Tetragonal Zr2FeCo from first principles

This crystal was built from Ti2FeIr (P4/mmm) by replacing Ir by Co, then replacing Ti by Zr.

VASP relaxed the cell in PBEsol, with PBE PAW potentials (Fe, Co, Zr_sv), a 500 eV cutoff, Gaussian smearing of 0.1 eV. A copy was also relaxed with the machine-learned potential MACE-MPA-0.

Computing times, on virtual CPUs of a shared Intel Xeon server
Method | k-points | One run
PBEsol (VASP) | 12×12×6 | not given
SCAN (GPAW) | 12×12×6 | 6.1 min on 8 CPUs
rMS-RPBEl (VASP) | 12×12×6 | not given
MACE-MPA-0 | n/a | under 1 s on 1 CPU
PBEsol+DMFT (w2dynamics) | 18×18×10 | not given
One run is the wall time to compute the 4-atom cell from scratch, at fixed geometry with those k-points, plus any analysis of its bands, orbitals and charges, which differs between methods. DMFT's k-points and times are for primitive cells, which can have fewer atoms, and one run covers its bands and all the iterations of its loop.

The anisotropy is the energy with the spins across an axis, as a mean over such directions, less that with them along it. Here that axis is the crystal's main axis of symmetry. It is the spin-orbit part alone, with no dipolar or shape energy, for a perfectly ordered crystal at 0 K, from the magnetic force theorem on a finer k-mesh than the one listed (in the first method, 21×21×10). In tests on 17 metals, PBEsol gave the measured sign for 16, but came within a factor of two for only 10. Bulk Zr2FeCo was computed with parallel spins. At its relaxed geometry under PBEsol, the lower of two antiparallel starts ends about 25 meV per magnetic atom higher, and no other order was tried.

data_Zr2FeCo
_symmetry_space_group_name_H-M 'P4/mmm'
_symmetry_Int_Tables_number 123
_cell_length_a 3.142
_cell_length_b 3.142
_cell_length_c 6.244
_cell_angle_alpha 90
_cell_angle_beta 90
_cell_angle_gamma 90
loop_
_atom_site_label
_atom_site_fract_x
_atom_site_fract_y
_atom_site_fract_z
Zr1 0 0 0.2488
Fe1 0.5 0.5 0
Co1 0.5 0.5 0.5

Property | PBEsol | MACE-MPA-0
Formation energy (eV/atom) | −0.281 | −0.243
Spin moment per atom (μB) | 0.20 | n/a
Volume per atom (Å³) | 15.40 | 16.15
Magnetocrystalline anisotropy (positive for an easy axis), in meV/atom | 0.002 | n/a

It has no band gap in PBEsol, and the states at the Fermi level are mainly Co d, Fe d and Zr d. Dynamical mean-field theory (PBEsol+DMFT in w2dynamics; U = 7.3 eV and J = 0.88 eV on Co d; U = 6.6 eV and J = 0.82 eV on Fe d) describes the paramagnet at 600 K. Such results depend on U and J. The paramagnet is a Fermi liquid. It has a mass enhancement of 1.6 and no large unscreened d moment.

At 0 K, MACE-MPA-0 finds no imaginary vibration in a supercell of 16 atoms.